Tetragonal Ba3CrTaO7 from first principles

The starting structure is that of Sr3CoTaO7 (C2), with Co replaced by Cr, and Sr replaced by Ba.

VASP relaxed the atoms and the lattice in PBE+U, with PBE PAW potentials (O, Cr_pv, Ba_sv_GW, Ta_pv), a 520 eV cutoff, Gaussian smearing of 0.05 eV, U = 3.7 eV on Cr d and 4×4×4 k-points along the computed cell's own vectors. r2SCAN was run once at that geometry, with no U, from the same starting spins. Its potential for Cr has the 3p shell in the core. The spins are collinear and spin–orbit coupling is left out, so no moment has an orbital part. An atom's moment is the part within a sphere round it, so the atoms' moments needn't add up to the cell's. In a test, such moments on V to Ni lay typically 0.2 to 0.4 μB from measured ordered moments. In a test, a search of spin orders like the one below ended with antiparallel spins for three in four known antiferromagnets, and with parallel ones for seven in eight ferromagnets.

Computing times, on virtual CPUs of a shared Intel Xeon server
Method | k-points | Work | Runs | Total CPU time
PBE+U (VASP) | 4×4×4 | 1 cell of 24 atoms, relaxed | 5 | 3.7 h
r2SCAN (VASP) | 4×4×4 | 1 cell of 24 atoms, fixed geometry | 1 | 83 min
A total includes any relaxation, mostly from another method's geometry, and further runs for band edges, spin states, other properties or references, whose cells and meshes can differ.

The PBE+U formation energy is against the pure elements, each relaxed by the same method but with no U on Cr. It includes the fitted corrections of Wang et al. (2021) that the Materials Project uses: −0.687 eV for each O and −1.999 eV for each Cr. In a test on known compounds, such values lay typically 0.05 eV per atom from measured enthalpies, and over 0.18 in one case of ten. It doesn't show whether the crystal is stable against other compounds.

The crystal is tetragonal (I4mm). Its 24-atom cell in extended XYZ format, in Å:
24
Lattice="5.7533 0 0.0026 -0.0026 0 5.7533 2.8767 -10.9465 0.0013" pbc="T T T"
O 2.877 -6.743 0.001
O 5.752 -6.743 2.879
O 2.875 -4.079 2.878
O 5.753 -4.079 0.003
O 2.875 -0.12 2.878
O 5.753 -0.12 0.003
O 7.19 -8.876 4.318
O 4.314 -8.876 1.44
O 4.313 -8.876 4.317
O 7.191 -8.876 1.442
O 4.313 -2.118 4.317
O 1.438 -2.118 1.439
O 1.436 -2.118 4.316
O 4.314 -2.118 1.44
Cr 2.877 -8.767 0.001
Cr 5.752 -8.767 2.879
Ba 2.875 -10.672 2.878
Ba 5.753 -10.672 0.003
Ba 2.877 -4.221 0.001
Ba 5.752 -4.221 2.879
Ba 2.875 -7.044 2.878
Ba 5.753 -7.044 0.003
Ta 2.875 -2.057 2.878
Ta 5.753 -2.057 0.003

Spin moments in μB, in the same order of atoms:
PBE+U: −0.03 0.03 0.00 0.00 0.01 −0.01 0.00 0.00 0.00 0.00 0.00 0.00 0.00 0.00 2.90 −2.90 0.00 0.00 0.00 0.00 0.00 0.00 0.00 0.00
r2SCAN: −0.02 0.02 0.00 0.00 0.01 −0.01 0.00 0.00 0.00 0.00 0.00 0.00 0.00 0.00 2.80 −2.80 0.00 0.00 0.00 0.00 0.00 0.00 0.00 0.00

Property | Method and value
Net spin moment of the 24-atom cell | PBE+U gives 0.00 μB, r2SCAN gives 0.00 μB
Formation energy | PBE+U gives −3.141 eV/atom
Volume | PBE+U gives 15.10 Å³ per atom

In PBE+U the state given has antiparallel spins that cancel, and a gap at the computed k-points. Its spins started with sizes of 4 μB on Cr. The crystal was first relaxed from a start with parallel spins, and one other pattern of signs was then tried at that geometry. That lay 43 meV per atom of Cr below the first state, so it was relaxed in its turn and is the one given. The first had parallel spins, with a net moment of 6.00 μB for this cell. An order that wasn't tried may lie lower. The relaxation kept the symmetry of the atoms and their starting spins. Any distortions of under 0.02 Å were then averaged out. The crystal started in the space group C2 and ended in I4mm. That change may belong to this one state at 0 K, and need not be seen in a sample.